Relaxed structures: NiB4

In NiB4, one B atom in 52 (7-fold site) was replaced by N, P or Ga. All runs used one cell of 65 atoms, in which the atoms and the lattice relaxed.

NiB4 (R-3m), relaxed in r2SCAN+SOC:
{"group": "R-3m", "cell": {"a": 2.901, "c": 14.966}, "sites": [["B", "6c", 0, 0, 0.1383], ["B", "6c", 0, 0, 0.2502], ["Ni", "3a", 0, 0, 0]]}

NiB4 (R-3m), relaxed in HISS:
{"group": "R-3m", "cell": {"a": 2.859, "c": 15.044}, "sites": [["B", "6c", 0, 0, 0.1399], ["B", "6c", 0, 0, 0.2499], ["Ni", "3a", 0, 0, 0]]}

P substituting for B (7-fold site) in NiB4 (R-3m), 1 in 52, relaxed in r2SCAN:
{"group": "R3", "cell": {"a": 10.547, "c": 14.962}, "sites": [["B", "3a", 0, 0, 0.3247], ["B", "3a", 0, 0, 0.5991], ["B", "3a", 0, 0, 0.7111], ["B", "9b", 0.0191, 0.5867, 0.8775], ["B", "9b", 0.0237, 0.5883, 0.9899], ["B", "9b", 0.0274, 0.5893, 0.266], ["B", "9b", 0.0339, 0.5942, 0.3774], ["B", "9b", 0.0501, 0.1773, 0.9353], ["B", "9b", 0.0503, 0.1783, 0.6561], ["B", "9b", 0.0508, 0.1783, 0.5439], ["B", "9b", 0.0511, 0.1804, 0.0488], ["B", "9b", 0.0979, 0.3525, 0.8791], ["B", "9b", 0.1015, 0.357, 0.9915], ["B", "9b", 0.1023, 0.3591, 0.2655], ["B", "9b", 0.1032, 0.3601, 0.3778], ["B", "9b", 0.1786, 0.1277, 0.8803], ["B", "9b", 0.1788, 0.1288, 0.3777], ["B", "9b", 0.1792, 0.128, 0.9919], ["B", "9b", 0.191, 0.1365, 0.2663], ["Ni", "3a", 0, 0, 0.4613], ["Ni", "9b", 0.0234, 0.5855, 0.1282], ["Ni", "9b", 0.0489, 0.1759, 0.7955], ["Ni", "9b", 0.1022, 0.362, 0.1281], ["Ni", "9b", 0.1898, 0.723, 0.7936], ["P", "3a", 0, 0, 0.1927]]}

P substituting for B (7-fold site) in NiB4 (R-3m), 1 in 52, relaxed in PBEsol:
{"group": "R3", "cell": {"a": 10.497, "c": 14.944}, "sites": [["B", "3a", 0, 0, 0.3231], ["B", "3a", 0, 0, 0.5991], ["B", "3a", 0, 0, 0.7116], ["B", "9b", 0.0187, 0.586, 0.8768], ["B", "9b", 0.0238, 0.5882, 0.9895], ["B", "9b", 0.0276, 0.5894, 0.266], ["B", "9b", 0.0355, 0.5953, 0.3776], ["B", "9b", 0.05, 0.1772, 0.936], ["B", "9b", 0.0501, 0.178, 0.6558], ["B", "9b", 0.051, 0.178, 0.5433], ["B", "9b", 0.0512, 0.1801, 0.0501], ["B", "9b", 0.0974, 0.3522, 0.879], ["B", "9b", 0.1014, 0.3569, 0.9915], ["B", "9b", 0.1023, 0.3591, 0.2655], ["B", "9b", 0.1034, 0.3605, 0.3781], ["B", "9b", 0.1784, 0.1277, 0.8803], ["B", "9b", 0.1789, 0.129, 0.378], ["B", "9b", 0.1793, 0.1282, 0.9922], ["B", "9b", 0.1905, 0.1361, 0.2664], ["Ni", "3a", 0, 0, 0.4606], ["Ni", "9b", 0.023, 0.585, 0.1282], ["Ni", "9b", 0.0488, 0.176, 0.7957], ["Ni", "9b", 0.1018, 0.3628, 0.1281], ["Ni", "9b", 0.1884, 0.7242, 0.7937], ["P", "3a", 0, 0, 0.1901]]}

P substituting for B (7-fold site) in NiB4 (R-3m), 1 in 52, relaxed in r2SCAN+SOC:
{"group": "R3", "cell": {"a": 10.546, "c": 14.964}, "sites": [["B", "3a", 0, 0, 0.289], ["B", "3a", 0, 0, 0.4009], ["B", "3a", 0, 0, 0.6753], ["B", "9b", 0.0191, 0.4312, 0.4542], ["B", "9b", 0.0237, 0.4348, 0.3419], ["B", "9b", 0.0257, 0.4357, 0.0678], ["B", "9b", 0.0268, 0.4365, 0.9555], ["B", "9b", 0.05, 0.8712, 0.6223], ["B", "9b", 0.0509, 0.8723, 0.1196], ["B", "9b", 0.0512, 0.872, 0.0081], ["B", "9b", 0.0545, 0.8635, 0.7337], ["B", "9b", 0.099, 0.7466, 0.4558], ["B", "9b", 0.1021, 0.745, 0.3435], ["B", "9b", 0.1048, 0.744, 0.0673], ["B", "9b", 0.1063, 0.7391, 0.9559], ["B", "9b", 0.1773, 0.0501, 0.0647], ["B", "9b", 0.1783, 0.0508, 0.4561], ["B", "9b", 0.1783, 0.0503, 0.3439], ["B", "9b", 0.1804, 0.0511, 0.9512], ["Ni", "3a", 0, 0, 0.5387], ["Ni", "9b", 0.0286, 0.4354, 0.2052], ["Ni", "9b", 0.0563, 0.8565, 0.8731], ["Ni", "9b", 0.1047, 0.7479, 0.2051], ["Ni", "9b", 0.1759, 0.0489, 0.2045], ["P", "3a", 0, 0, 0.8072]]}

P substituting for B (7-fold site) in NiB4 (R-3m), 1 in 52, relaxed in HSE06:
{"group": "R3", "cell": {"a": 10.431, "c": 15.114}, "sites": [["B", "3a", 0, 0, 0.3665], ["B", "3a", 0, 0, 0.4765], ["B", "3a", 0, 0, 0.7532], ["B", "9b", 0.0185, 0.431, 0.5308], ["B", "9b", 0.0238, 0.4348, 0.4202], ["B", "9b", 0.0256, 0.4354, 0.1434], ["B", "9b", 0.0273, 0.4367, 0.0328], ["B", "9b", 0.0501, 0.8709, 0.6996], ["B", "9b", 0.051, 0.8722, 0.196], ["B", "9b", 0.0512, 0.8719, 0.0861], ["B", "9b", 0.0544, 0.8642, 0.8094], ["B", "9b", 0.0987, 0.7468, 0.5322], ["B", "9b", 0.1022, 0.745, 0.4218], ["B", "9b", 0.1046, 0.744, 0.1426], ["B", "9b", 0.1068, 0.7388, 0.0329], ["B", "9b", 0.1777, 0.0503, 0.1404], ["B", "9b", 0.1781, 0.0507, 0.5327], ["B", "9b", 0.1785, 0.0503, 0.4225], ["B", "9b", 0.1804, 0.051, 0.029], ["Ni", "3a", 0, 0, 0.6157], ["Ni", "9b", 0.0283, 0.4355, 0.2822], ["Ni", "9b", 0.0558, 0.857, 0.9505], ["Ni", "9b", 0.1052, 0.7481, 0.2821], ["Ni", "9b", 0.1747, 0.0486, 0.2813], ["P", "3a", 0, 0, 0.8825]]}

P substituting for B (7-fold site) in NiB4 (R-3m), 1 in 52, relaxed in HISS:
{"group": "R3", "cell": {"a": 10.376, "c": 15.07}, "sites": [["B", "3a", 0, 0, 0.3236], ["B", "3a", 0, 0, 0.6008], ["B", "3a", 0, 0, 0.7104], ["B", "9b", 0.0186, 0.5866, 0.878], ["B", "9b", 0.0239, 0.5884, 0.9881], ["B", "9b", 0.0272, 0.5894, 0.268], ["B", "9b", 0.0343, 0.5943, 0.3774], ["B", "9b", 0.0503, 0.1777, 0.9368], ["B", "9b", 0.0504, 0.1785, 0.6541], ["B", "9b", 0.0508, 0.1781, 0.5443], ["B", "9b", 0.0511, 0.1805, 0.0477], ["B", "9b", 0.0975, 0.3517, 0.8794], ["B", "9b", 0.1015, 0.3572, 0.9897], ["B", "9b", 0.1021, 0.359, 0.2672], ["B", "9b", 0.1034, 0.3606, 0.3774], ["B", "9b", 0.1788, 0.1278, 0.8809], ["B", "9b", 0.1793, 0.1292, 0.3773], ["B", "9b", 0.1793, 0.1281, 0.9905], ["B", "9b", 0.1899, 0.1355, 0.2679], ["Ni", "3a", 0, 0, 0.4612], ["Ni", "9b", 0.0237, 0.5852, 0.1282], ["Ni", "9b", 0.0487, 0.1749, 0.7956], ["Ni", "9b", 0.1021, 0.3614, 0.128], ["Ni", "9b", 0.1911, 0.7225, 0.7932], ["P", "3a", 0, 0, 0.1952]]}

Ga substituting for B (7-fold site) in NiB4 (R-3m), 1 in 52, relaxed in r2SCAN:
{"group": "R3", "cell": {"a": 10.548, "c": 15.002}, "sites": [["B", "3a", 0, 0, 0.0159], ["B", "3a", 0, 0, 0.29], ["B", "3a", 0, 0, 0.4025], ["B", "9b", 0.0215, 0.5871, 0.5692], ["B", "9b", 0.024, 0.588, 0.6812], ["B", "9b", 0.0288, 0.5894, 0.9571], ["B", "9b", 0.0391, 0.5972, 0.0668], ["B", "9b", 0.0491, 0.177, 0.3468], ["B", "9b", 0.0499, 0.1759, 0.6304], ["B", "9b", 0.0509, 0.1777, 0.7442], ["B", "9b", 0.0515, 0.1789, 0.2346], ["B", "9b", 0.0987, 0.3524, 0.5732], ["B", "9b", 0.1019, 0.3564, 0.6846], ["B", "9b", 0.1022, 0.3587, 0.9578], ["B", "9b", 0.1044, 0.3606, 0.0697], ["B", "9b", 0.177, 0.1257, 0.574], ["B", "9b", 0.1786, 0.1282, 0.071], ["B", "9b", 0.1794, 0.1281, 0.685], ["B", "9b", 0.19, 0.1357, 0.9609], ["Ga", "3a", 0, 0, 0.8753], ["Ni", "3a", 0, 0, 0.1529], ["Ni", "9b", 0.0202, 0.5861, 0.8206], ["Ni", "9b", 0.0504, 0.1782, 0.4879], ["Ni", "9b", 0.0991, 0.3604, 0.8207], ["Ni", "9b", 0.1803, 0.7304, 0.4852]]}

Ga substituting for B (7-fold site) in NiB4 (R-3m), 1 in 52, relaxed in PBEsol:
{"group": "R3", "cell": {"a": 10.496, "c": 14.988}, "sites": [["B", "3a", 0, 0, 0.3666], ["B", "3a", 0, 0, 0.4795], ["B", "3a", 0, 0, 0.7534], ["B", "9b", 0.0186, 0.4317, 0.5293], ["B", "9b", 0.0228, 0.4351, 0.4178], ["B", "9b", 0.0254, 0.4355, 0.1448], ["B", "9b", 0.0277, 0.438, 0.0327], ["B", "9b", 0.0505, 0.8714, 0.6973], ["B", "9b", 0.051, 0.8745, 0.1954], ["B", "9b", 0.0513, 0.8716, 0.0842], ["B", "9b", 0.0544, 0.8643, 0.8079], ["B", "9b", 0.1016, 0.7468, 0.5341], ["B", "9b", 0.1028, 0.7454, 0.4216], ["B", "9b", 0.1059, 0.7439, 0.1457], ["B", "9b", 0.1091, 0.7356, 0.0358], ["B", "9b", 0.1758, 0.0499, 0.1384], ["B", "9b", 0.1768, 0.049, 0.423], ["B", "9b", 0.1772, 0.0512, 0.0241], ["B", "9b", 0.1789, 0.0518, 0.5355], ["Ga", "3a", 0, 0, 0.894], ["Ni", "3a", 0, 0, 0.6166], ["Ni", "9b", 0.0265, 0.431, 0.2818], ["Ni", "9b", 0.0649, 0.8469, 0.9507], ["Ni", "9b", 0.1004, 0.748, 0.282], ["Ni", "9b", 0.1778, 0.05, 0.2814]]}

Ga substituting for B (7-fold site) in NiB4 (R-3m), 1 in 52, relaxed in r2SCAN+SOC:
{"group": "R3", "cell": {"a": 10.548, "c": 15.001}, "sites": [["B", "3a", 0, 0, 0.0159], ["B", "3a", 0, 0, 0.29], ["B", "3a", 0, 0, 0.4025], ["B", "9b", 0.0214, 0.587, 0.5692], ["B", "9b", 0.024, 0.588, 0.6812], ["B", "9b", 0.0288, 0.5894, 0.9571], ["B", "9b", 0.039, 0.5971, 0.0668], ["B", "9b", 0.0491, 0.177, 0.3468], ["B", "9b", 0.0499, 0.1759, 0.6304], ["B", "9b", 0.051, 0.1779, 0.7442], ["B", "9b", 0.0516, 0.1789, 0.2346], ["B", "9b", 0.0986, 0.3524, 0.5732], ["B", "9b", 0.1019, 0.3563, 0.6846], ["B", "9b", 0.1022, 0.3587, 0.9578], ["B", "9b", 0.1044, 0.3606, 0.0697], ["B", "9b", 0.177, 0.1257, 0.574], ["B", "9b", 0.1786, 0.1282, 0.071], ["B", "9b", 0.1794, 0.1281, 0.6851], ["B", "9b", 0.1901, 0.1358, 0.9609], ["Ga", "3a", 0, 0, 0.8754], ["Ni", "3a", 0, 0, 0.1529], ["Ni", "9b", 0.0201, 0.586, 0.8206], ["Ni", "9b", 0.0504, 0.1781, 0.4879], ["Ni", "9b", 0.0992, 0.3605, 0.8207], ["Ni", "9b", 0.1803, 0.7304, 0.4852]]}

Ga substituting for B (7-fold site) in NiB4 (R-3m), 1 in 52, relaxed in HSE06:
{"group": "R3", "cell": {"a": 10.443, "c": 15.133}, "sites": [["B", "3a", 0, 0, 0.2904], ["B", "3a", 0, 0, 0.401], ["B", "3a", 0, 0, 0.6776], ["B", "9b", 0.0192, 0.4324, 0.4527], ["B", "9b", 0.0231, 0.435, 0.3426], ["B", "9b", 0.025, 0.435, 0.0665], ["B", "9b", 0.0272, 0.4376, 0.9562], ["B", "9b", 0.0501, 0.8717, 0.6218], ["B", "9b", 0.0512, 0.8737, 0.1178], ["B", "9b", 0.0513, 0.8714, 0.0083], ["B", "9b", 0.0541, 0.8647, 0.7303], ["B", "9b", 0.1006, 0.7459, 0.456], ["B", "9b", 0.1027, 0.7454, 0.3456], ["B", "9b", 0.1058, 0.7439, 0.0666], ["B", "9b", 0.1093, 0.7347, 0.9583], ["B", "9b", 0.1763, 0.05, 0.0611], ["B", "9b", 0.1771, 0.0489, 0.3467], ["B", "9b", 0.1781, 0.0505, 0.9492], ["B", "9b", 0.1787, 0.0511, 0.457], ["Ga", "3a", 0, 0, 0.8162], ["Ni", "3a", 0, 0, 0.5392], ["Ni", "9b", 0.027, 0.4335, 0.2048], ["Ni", "9b", 0.063, 0.8469, 0.8748], ["Ni", "9b", 0.1028, 0.7478, 0.2046], ["Ni", "9b", 0.1762, 0.0494, 0.2041]]}

Ga substituting for B (7-fold site) in NiB4 (R-3m), 1 in 52, relaxed in HISS:
{"group": "R3", "cell": {"a": 10.396, "c": 15.076}, "sites": [["B", "3a", 0, 0, 0.2903], ["B", "3a", 0, 0, 0.4007], ["B", "3a", 0, 0, 0.6777], ["B", "9b", 0.0193, 0.4325, 0.4529], ["B", "9b", 0.0231, 0.435, 0.343], ["B", "9b", 0.0249, 0.435, 0.0662], ["B", "9b", 0.0272, 0.4376, 0.9561], ["B", "9b", 0.0502, 0.8717, 0.6219], ["B", "9b", 0.0512, 0.8737, 0.118], ["B", "9b", 0.0513, 0.8714, 0.0087], ["B", "9b", 0.054, 0.8649, 0.7301], ["B", "9b", 0.1006, 0.7458, 0.456], ["B", "9b", 0.1027, 0.7454, 0.3458], ["B", "9b", 0.1057, 0.7438, 0.0661], ["B", "9b", 0.1093, 0.7346, 0.9581], ["B", "9b", 0.1764, 0.05, 0.0611], ["B", "9b", 0.1771, 0.0489, 0.3469], ["B", "9b", 0.1782, 0.0504, 0.9494], ["B", "9b", 0.1787, 0.0511, 0.457], ["Ga", "3a", 0, 0, 0.8157], ["Ni", "3a", 0, 0, 0.5391], ["Ni", "9b", 0.027, 0.4337, 0.2048], ["Ni", "9b", 0.0627, 0.8472, 0.8749], ["Ni", "9b", 0.1029, 0.7477, 0.2046], ["Ni", "9b", 0.1762, 0.0494, 0.2041]]}
